Relaxed structures: Ta5NbRh2

In Ta5NbRh2, every Ta atom was replaced by Ti, Mo or W. Each began in the structure of Ta5NbRh2, and the atoms and the lattice relaxed within its symmetry.

Ta5NbRh2 (P-4m2), relaxed in r2SCAN-L (VASP):
{"group": "P-4m2", "cell": {"a": 5.169, "c": 5.138}, "sites": [["Nb", "1d", 0, 0, 0.5], ["Rh", "2g", 0, 0.5, 0.2484], ["Ta", "1a", 0, 0, 0], ["Ta", "4k", 0.2503, 0.5, 0.7503]]}

Ti5NbRh2 (P-4m2), relaxed in PBEsol (our DFT code):
{"group": "P-4m2", "cell": {"a": 4.997, "c": 4.952}, "sites": [["Nb", "1d", 0, 0, 0.5], ["Rh", "2g", 0, 0.5, 0.2517], ["Ti", "1a", 0, 0, 0], ["Ti", "4k", 0.2493, 0.5, 0.7522]]}

Ti5NbRh2 (P-4m2), relaxed in r2SCAN+SOC (our DFT code):
{"group": "P-4m2", "cell": {"a": 5.072, "c": 4.938}, "sites": [["Nb", "1d", 0, 0, 0.5], ["Rh", "2g", 0, 0.5, 0.2525], ["Ti", "1a", 0, 0, 0], ["Ti", "4k", 0.2494, 0.5, 0.7525]]}

Ti5NbRh2 (P-4m2), relaxed in r2SCAN-L (VASP):
{"group": "P-4m2", "cell": {"a": 5.076, "c": 4.965}, "sites": [["Nb", "1d", 0, 0, 0.5], ["Rh", "2g", 0, 0.5, 0.252], ["Ti", "1a", 0, 0, 0], ["Ti", "4k", 0.2493, 0.5, 0.7526]]}

Mo5NbRh2 (P-4m2), relaxed in PBEsol (our DFT code):
{"group": "P-4m2", "cell": {"a": 4.95, "c": 4.972}, "sites": [["Mo", "1a", 0, 0, 0], ["Mo", "4k", 0.2493, 0.5, 0.7593], ["Nb", "1d", 0, 0, 0.5], ["Rh", "2g", 0, 0.5, 0.2615]]}

Mo5NbRh2 (P-4m2), relaxed in r2SCAN+SOC (our DFT code):
{"group": "P-4m2", "cell": {"a": 4.979, "c": 5.007}, "sites": [["Mo", "1a", 0, 0, 0], ["Mo", "4k", 0.2491, 0.5, 0.7607], ["Nb", "1d", 0, 0, 0.5], ["Rh", "2g", 0, 0.5, 0.2639]]}

Mo5NbRh2 (P-4m2), relaxed in r2SCAN-L (VASP):
{"group": "P-4m2", "cell": {"a": 5.0, "c": 5.029}, "sites": [["Mo", "1a", 0, 0, 0], ["Mo", "4k", 0.2491, 0.5, 0.7606], ["Nb", "1d", 0, 0, 0.5], ["Rh", "2g", 0, 0.5, 0.2638]]}

W5NbRh2 (P-4m2), relaxed in PBEsol (our DFT code):
{"group": "P-4m2", "cell": {"a": 4.986, "c": 4.973}, "sites": [["Nb", "1d", 0, 0, 0.5], ["Rh", "2g", 0, 0.5, 0.2579], ["W", "1a", 0, 0, 0], ["W", "4k", 0.2498, 0.5, 0.7574]]}

W5NbRh2 (P-4m2), relaxed in r2SCAN+SOC (our DFT code):
{"group": "P-4m2", "cell": {"a": 5.01, "c": 4.999}, "sites": [["Nb", "1d", 0, 0, 0.5], ["Rh", "2g", 0, 0.5, 0.2594], ["W", "1a", 0, 0, 0], ["W", "4k", 0.2499, 0.5, 0.7586]]}

W5NbRh2 (P-4m2), relaxed in r2SCAN-L (VASP):
{"group": "P-4m2", "cell": {"a": 5.032, "c": 5.022}, "sites": [["Nb", "1d", 0, 0, 0.5], ["Rh", "2g", 0, 0.5, 0.2597], ["W", "1a", 0, 0, 0], ["W", "4k", 0.2498, 0.5, 0.7582]]}

Mo5NbRh2 (P-4m2), held on the lattice of Ta5NbRh2, relaxed in r2SCAN (our DFT code):
{"group": "P-4m2", "cell": {"a": 5.149, "c": 5.121}, "sites": [["Mo", "1a", 0, 0, 0], ["Mo", "4k", 0.2486, 0.5, 0.7641], ["Nb", "1d", 0, 0, 0.5], ["Rh", "2g", 0, 0.5, 0.2674]]}

Mo5NbRh2 (P-4m2), held on the lattice of Ta5NbRh2, relaxed in PBEsol (our DFT code):
{"group": "P-4m2", "cell": {"a": 5.119, "c": 5.092}, "sites": [["Mo", "1a", 0, 0, 0], ["Mo", "4k", 0.2488, 0.5, 0.7628], ["Nb", "1d", 0, 0, 0.5], ["Rh", "2g", 0, 0.5, 0.2647]]}

Mo5NbRh2 (P-4m2), held on the lattice of Ta5NbRh2, relaxed in r2SCAN+SOC (our DFT code):
{"group": "P-4m2", "cell": {"a": 5.149, "c": 5.118}, "sites": [["Mo", "1a", 0, 0, 0], ["Mo", "4k", 0.2488, 0.5, 0.7637], ["Nb", "1d", 0, 0, 0.5], ["Rh", "2g", 0, 0.5, 0.2667]]}

Mo5NbRh2 (P-4m2), held on the lattice of Ta5NbRh2, relaxed in r2SCAN-L (VASP):
{"group": "P-4m2", "cell": {"a": 5.169, "c": 5.139}, "sites": [["Mo", "1a", 0, 0, 0], ["Mo", "4k", 0.2487, 0.5, 0.764], ["Nb", "1d", 0, 0, 0.5], ["Rh", "2g", 0, 0.5, 0.2672]]}
